Computed properties of Hf5ZrC2 (C2/m)

This crystal was derived from Ti3C (Immm) by replacing Ti by Zr, then replacing 83.3% of the Zr by Hf in an ordered pattern.

How was it computed?
Structure relaxed by r2SCAN in a DFT program. Relaxed separately: the hybrid HSE06, PBEsol and the machine-learned potential MACE-MPA-0.

Computing times, on virtual CPUs of a shared AMD EPYC server
Method | k-points | One run
r2SCAN | 8×7×8 | 3.1 min on 1 CPU
PBEsol | 8×7×8 | 79 s on 1 CPU
HSE06 | 7×6×7 | 57 s on 8 CPUs
MACE-MPA-0 | n/a | under 1 s on 1 CPU
One run is the wall time to compute the 8-atom cell from scratch, at fixed geometry with those k-points, plus any analysis of its bands, orbitals and charges, which differs between methods.

The formation energy's elemental references include diamond-cubic C. HSE06 tends to make a metal's bands too wide and its moments too large, so a GGA is often nearer to measurement. The density of states is a broadened average over interpolated bands, and can be 20% or more from the value at the Fermi level itself.

What does the calculation predict?
Property | Method and value
Formation energy (eV/atom) | r2SCAN gives −0.502, HSE06 gives −0.485, PBEsol gives −0.443, MACE-MPA-0 gives −0.448
Volume per atom (Å³) | r2SCAN gives 18.42, HSE06 gives 18.51, PBEsol gives 17.89, MACE-MPA-0 gives 18.14
Bulk modulus (GPa) | PBEsol gives 138, MACE-MPA-0 gives 118
Density of states within 0.4 eV of E_F (states/eV per atom) | r2SCAN gives 0.74, HSE06 gives 0.59, PBEsol gives 0.79
Shear modulus (GPa) | PBEsol gives 43, MACE-MPA-0 gives 34
Debye temperature from elasticity (K) | PBEsol gives 245, MACE-MPA-0 gives 220

It has no band gap in r2SCAN, and the states at the Fermi level are mainly Hf d. It has none in HSE06 either.

What is known of its stability?
At 0 K, r2SCAN finds no imaginary vibration at the zone centre. Its r2SCAN energy of mixing from Zr3C and Hf3C in the Immm structure is +9 meV/atom.

Where are the atoms?
Monoclinic, C2/m (No. 12), with a = 5.624 Å, b = 9.802 Å, c = 5.624 Å, β = 108.1°
C 4i (0.752, 0, 0.247)
Hf 2a (0, 0, 0), 4h (0, 0.157, 1/2), 4g (0, 0.342, 0)
Zr 2d (0, 1/2, 1/2)